Relaxed structures: TaNb3W2C3

One point defect at a time was put into TaNb3W2C3: Nb vacancy (site 3 of 3); W-on-Ta antisite. The perfect cell has 36 atoms. Its lattice was held, and the atoms relaxed.

A neutral Nb vacancy (site 3 of 3) in TaNb3W2C3 (P3m1), 36-atom cell, relaxed in r2SCAN:
{"group": "P3m1", "cell": {"a": 6.207, "c": 14.521}, "sites": [["C", "1b", "1/3", "2/3", 0.0024], ["C", "1b", "1/3", "2/3", 0.331], ["C", "1b", "1/3", "2/3", 0.6614], ["C", "3d", 0.3328, 0.1664, 0.3314], ["C", "3d", 0.3344, 0.1672, 0.0047], ["C", "3d", 0.3357, 0.1678, 0.6617], ["Nb", "1a", 0, 0, 0.4171], ["Nb", "1c", "2/3", "1/3", 0.9163], ["Nb", "3d", 0.0003, 0.5002, 0.4184], ["Nb", "3d", 0.1642, 0.3283, 0.9176], ["Nb", "3d", 0.5026, 0.0051, 0.7446], ["Ta", "1a", 0, 0, 0.0902], ["Ta", "3d", 0.5, 0.0001, 0.0889], ["W", "1c", "2/3", "1/3", 0.2526], ["W", "1c", "2/3", "1/3", 0.574], ["W", "3d", 0.1628, 0.3256, 0.584], ["W", "3d", 0.1668, 0.3335, 0.2517]]}

A neutral Nb vacancy (site 3 of 3) in TaNb3W2C3 (P3m1), 36-atom cell, relaxed in PBEsol:
{"group": "P3m1", "cell": {"a": 6.172, "c": 14.45}, "sites": [["C", "1b", "1/3", "2/3", 0.0018], ["C", "1b", "1/3", "2/3", 0.3314], ["C", "1b", "1/3", "2/3", 0.6618], ["C", "3d", 0.3329, 0.1665, 0.3317], ["C", "3d", 0.3339, 0.1669, 0.6625], ["C", "3d", 0.334, 0.167, 0.0037], ["Nb", "1a", 0, 0, 0.417], ["Nb", "1c", "2/3", "1/3", 0.9167], ["Nb", "3d", 0.0004, 0.5002, 0.4183], ["Nb", "3d", 0.1646, 0.3292, 0.9174], ["Nb", "3d", 0.5028, 0.0056, 0.7445], ["Ta", "1a", 0, 0, 0.0895], ["Ta", "3d", 0.0001, 0.5, 0.0884], ["W", "1c", "2/3", "1/3", 0.2527], ["W", "1c", "2/3", "1/3", 0.575], ["W", "3d", 0.163, 0.3261, 0.5841], ["W", "3d", 0.1668, 0.3335, 0.252]]}

A neutral W-on-Ta antisite in TaNb3W2C3 (P3m1), 36-atom cell, relaxed in r2SCAN:
{"group": "P3m1", "cell": {"a": 6.207, "c": 14.521}, "sites": [["C", "1b", "1/3", "2/3", 0.0054], ["C", "1b", "1/3", "2/3", 0.3298], ["C", "1b", "1/3", "2/3", 0.6602], ["C", "3d", 0.3317, 0.1659, 0.0059], ["C", "3d", 0.3327, 0.1664, 0.3304], ["C", "3d", 0.3336, 0.1668, 0.6601], ["Nb", "1a", 0, 0, 0.4174], ["Nb", "1a", 0, 0, 0.7462], ["Nb", "1c", "2/3", "1/3", 0.9198], ["Nb", "3d", 0.0007, 0.5003, 0.417], ["Nb", "3d", 0.1664, 0.3328, 0.9187], ["Nb", "3d", 0.5, 0, 0.7465], ["Ta", "3d", 0.0002, 0.5001, 0.0907], ["W", "1a", 0, 0, 0.0875], ["W", "1c", "2/3", "1/3", 0.2518], ["W", "1c", "2/3", "1/3", 0.5807], ["W", "3d", 0.1658, 0.3317, 0.2504], ["W", "3d", 0.1667, 0.3335, 0.5806]]}

A neutral W-on-Ta antisite in TaNb3W2C3 (P3m1), 36-atom cell, relaxed in PBEsol:
{"group": "P3m1", "cell": {"a": 6.172, "c": 14.45}, "sites": [["C", "1b", "1/3", "2/3", 0.0046], ["C", "1b", "1/3", "2/3", 0.3301], ["C", "1b", "1/3", "2/3", 0.6607], ["C", "3d", 0.3318, 0.1659, 0.0052], ["C", "3d", 0.3327, 0.1664, 0.3307], ["C", "3d", 0.3335, 0.1668, 0.6606], ["Nb", "1a", 0, 0, 0.4173], ["Nb", "1a", 0, 0, 0.7462], ["Nb", "1c", "2/3", "1/3", 0.9198], ["Nb", "3d", 0.0007, 0.5003, 0.4168], ["Nb", "3d", 0.1664, 0.3328, 0.9188], ["Nb", "3d", 0.5, 0.0001, 0.7465], ["Ta", "3d", 0.0003, 0.5002, 0.09], ["W", "1a", 0, 0, 0.0868], ["W", "1c", "2/3", "1/3", 0.2521], ["W", "1c", "2/3", "1/3", 0.5811], ["W", "3d", 0.1658, 0.3315, 0.2507], ["W", "3d", 0.1667, 0.3335, 0.581]]}
